Relaxed structures: Mo5Al3

In Mo5Al3, one Mo atom in 20 (14-fold site) was replaced by Ti, Cr or Mn. All runs used one cell of 32 atoms, in which the atoms and the lattice relaxed.

Mo5Al3 (C2/c), relaxed in PBEsol:
{"group": "C2/c", "cell": {"a": 11.037, "b": 9.868, "c": 4.944, "beta": 116.6}, "sites": [["Al", "4e", 0, 0.0003, 0.25], ["Al", "8f", 0.1727, 0.3273, 0.1732], ["Mo", "4e", 0, 0.5, 0.75], ["Mo", "8f", 0.0719, 0.2351, 0.5725], ["Mo", "8f", 0.2351, 0.0719, 0.2348]]}

Mo5Al3 (C2/c), relaxed in r2SCAN:
{"group": "C2/c", "cell": {"a": 11.088, "b": 9.914, "c": 4.966, "beta": 116.6}, "sites": [["Al", "4e", 0, 0.0003, 0.25], ["Al", "8f", 0.1727, 0.3272, 0.1732], ["Mo", "4e", 0, 0.4999, 0.75], ["Mo", "8f", 0.0717, 0.2347, 0.5723], ["Mo", "8f", 0.2348, 0.0717, 0.2345]]}

Ti substituting for Mo (14-fold site) in Mo5Al3 (C2/c), 1 in 20, relaxed in PBEsol:
32
Lattice="4.937 4.9377 -2.4687 -4.937 4.9377 2.4687 0.0018 0 9.8785" pbc="T T T"
Al 1.691 3.249 0.004
Mo 2.623 5.659 -0.001
Mo 0.721 7.557 -0.004
Ti 0 4.939 1.235
Al 0 9.87 1.235
Mo 0.718 2.315 2.47
Al -1.691 3.249 2.466
Mo 2.623 4.22 2.472
Mo -2.623 5.659 2.471
Al 1.696 6.633 2.462
Mo -0.72 7.557 2.473
Mo 0.004 4.938 3.7
Mo -0.716 2.321 4.938
Al 1.702 3.235 4.941
Mo -2.616 4.222 4.941
Mo 2.616 5.651 4.94
Al -1.695 6.635 4.94
Mo 0.716 7.557 4.942
Al 0.001 0.005 6.174
Al -4.932 4.938 6.173
Mo 0.001 4.935 6.174
Al 4.934 4.938 6.175
Mo 0.718 2.321 7.41
Al -1.699 3.235 7.407
Mo 2.618 4.222 7.408
Mo -2.614 5.651 7.408
Al 1.698 6.635 7.408
Mo -0.714 7.557 7.407
Mo -0.001 4.938 8.648
Mo -0.716 2.315 9.878
Mo -2.62 4.22 9.876
Al -1.693 6.633 9.886

Ti substituting for Mo (14-fold site) in Mo5Al3 (C2/c), 1 in 20, relaxed in r2SCAN:
32
Lattice="4.961 4.9617 -2.4805 -4.961 4.9617 2.4805 0.0011 0 9.9243" pbc="T T T"
Al 1.7 3.262 0.004
Mo 2.637 5.684 0.003
Mo 0.721 7.597 0.001
Ti 0 4.963 1.241
Al 0 9.922 1.241
Mo 0.72 2.325 2.484
Al -1.7 3.262 2.477
Mo 2.637 4.242 2.484
Mo -2.637 5.684 2.479
Al 1.705 6.666 2.479
Mo -0.721 7.597 2.48
Mo 0.003 4.96 3.721
Mo -0.717 2.329 4.961
Al 1.711 3.249 4.968
Mo -2.632 4.244 4.962
Mo 2.632 5.676 4.966
Al -1.705 6.668 4.96
Mo 0.717 7.598 4.967
Al 0.001 0.006 6.203
Al -4.956 4.96 6.202
Mo 0.001 4.962 6.203
Al 4.957 4.96 6.203
Mo 0.718 2.329 7.445
Al -1.71 3.249 7.437
Mo 2.633 4.244 7.443
Mo -2.63 5.676 7.439
Al 1.706 6.668 7.445
Mo -0.715 7.598 7.438
Mo -0.002 4.96 8.685
Mo -0.719 2.325 9.922
Mo -2.636 4.242 9.921
Al -1.703 6.666 9.927

Cr substituting for Mo (14-fold site) in Mo5Al3 (C2/c), 1 in 20, relaxed in PBEsol:
32
Lattice="4.9265 4.9257 -2.4576 -4.9265 4.9257 2.4576 -0.0006 0 9.829" pbc="T T T"
Al 1.687 3.248 0.04
Mo 2.61 5.644 0.007
Mo 0.715 7.534 0.003
Cr 0 4.924 1.229
Al 0 9.849 1.229
Mo 0.702 2.319 2.448
Al -1.688 3.248 2.417
Al 1.675 6.606 2.423
Mo 2.612 4.221 2.45
Mo -2.61 5.644 2.45
Mo -0.715 7.534 2.455
Mo -0.005 4.926 3.639
Mo -0.725 2.317 4.908
Al 1.692 3.225 4.906
Mo -2.605 4.203 4.907
Mo 2.605 5.634 4.903
Al -1.704 6.624 4.918
Mo 0.711 7.533 4.905
Al 0 -0.001 6.143
Al -4.918 4.928 6.142
Mo 0 4.925 6.143
Al 4.917 4.928 6.145
Mo 0.724 2.317 7.378
Al -1.693 3.225 7.381
Mo 2.604 4.203 7.379
Mo -2.606 5.634 7.383
Al 1.703 6.624 7.368
Mo -0.712 7.533 7.381
Mo 0.004 4.926 8.647
Mo -0.703 2.319 9.838
Mo -2.613 4.221 9.836
Al -1.676 6.606 9.863

Cr substituting for Mo (14-fold site) in Mo5Al3 (C2/c), 1 in 20, relaxed in r2SCAN:
32
Lattice="4.9492 4.9484 -2.4692 -4.9492 4.9484 2.4692 -0.001 0 9.8747" pbc="T T T"
Al 1.695 3.263 0.042
Mo 2.624 5.669 0.007
Mo 0.717 7.571 0.002
Cr 0 4.946 1.234
Al 0 9.894 1.234
Al -1.695 3.263 2.427
Al 1.681 6.636 2.435
Mo 0.702 2.327 2.46
Mo 2.627 4.243 2.462
Mo -2.624 5.669 2.462
Mo -0.718 7.571 2.466
Mo -0.005 4.949 3.656
Mo -0.728 2.326 4.931
Al 1.699 3.239 4.927
Mo -2.619 4.223 4.93
Mo 2.62 5.658 4.926
Al -1.713 6.655 4.941
Mo 0.712 7.571 4.929
Al -0.001 0.001 6.172
Mo -0.001 4.949 6.172
Al -4.941 4.95 6.17
Al 4.94 4.95 6.173
Mo 0.727 2.326 7.413
Al -1.701 3.239 7.416
Mo 2.618 4.223 7.413
Mo -2.622 5.658 7.417
Al 1.712 6.655 7.402
Mo -0.713 7.571 7.415
Mo 0.004 4.949 8.688
Mo -0.703 2.327 9.883
Mo -2.628 4.243 9.881
Al -1.682 6.636 9.908

Mn substituting for Mo (14-fold site) in Mo5Al3 (C2/c), 1 in 20, spin-polarized, relaxed in PBEsol:
32
Lattice="4.925 4.9238 -2.456 -4.925 4.9238 2.456 0 0 9.8241" pbc="T T T"
Al 1.679 3.254 0.046
Mo 2.617 5.649 0.014
Mo 0.722 7.536 0.011
Al 0 0 1.228
Mn 0 4.923 1.228
Mo 0.707 2.311 2.445
Al -1.679 3.254 2.41
Mo 2.62 4.216 2.445
Mo -2.617 5.649 2.442
Al 1.668 6.597 2.423
Mo -0.722 7.536 2.445
Mo -0.006 4.924 3.643
Mo -0.727 2.318 4.905
Al 1.692 3.225 4.898
Mo -2.601 4.198 4.903
Mo 2.605 5.635 4.901
Al -1.704 6.62 4.912
Mo 0.712 7.528 4.902
Al -4.911 4.924 6.137
Mo 0 4.924 6.14
Al 4.911 4.924 6.143
Al 0 9.846 6.14
Mo 0.727 2.318 7.375
Al -1.692 3.225 7.382
Mo 2.601 4.198 7.377
Mo -2.605 5.635 7.38
Al 1.704 6.62 7.368
Mo -0.712 7.528 7.378
Mo 0.006 4.924 8.637
Mo -0.707 2.311 9.835
Mo -2.62 4.216 9.835
Al -1.668 6.597 9.857

Mn substituting for Mo (14-fold site) in Mo5Al3 (C2/c), 1 in 20, spin-polarized, relaxed in r2SCAN (doubtful):
32
Lattice="4.9488 4.9478 -2.4771 -4.9488 4.9478 2.4771 0.0002 0 9.9086" pbc="T T T"
Al 1.679 3.275 0.038
Mo 2.634 5.683 0.013
Mo 0.733 7.581 0.011
Al 0 0.001 1.239
Mn 0 4.95 1.239
Al -1.679 3.275 2.439
Mo 0.718 2.316 2.472
Mo 2.64 4.228 2.47
Mo -2.634 5.683 2.464
Al 1.672 6.623 2.458
Mo -0.733 7.581 2.466
Mo -0.005 4.946 3.714
Mo -0.732 2.329 4.949
Al 1.705 3.236 4.946
Mo -2.621 4.217 4.95
Mo 2.623 5.659 4.949
Al -1.71 6.65 4.958
Mo 0.712 7.574 4.952
Al 0 0.005 6.193
Al -4.938 4.948 6.189
Mo 0 4.948 6.193
Al 4.938 4.948 6.196
Mo 0.732 2.329 7.436
Al -1.705 3.236 7.44
Mo 2.621 4.217 7.436
Mo -2.623 5.659 7.437
Al 1.711 6.65 7.428
Mo -0.712 7.574 7.434
Mo 0.006 4.946 8.672
Mo -0.718 2.316 9.914
Mo -2.639 4.228 9.916
Al -1.671 6.623 9.928
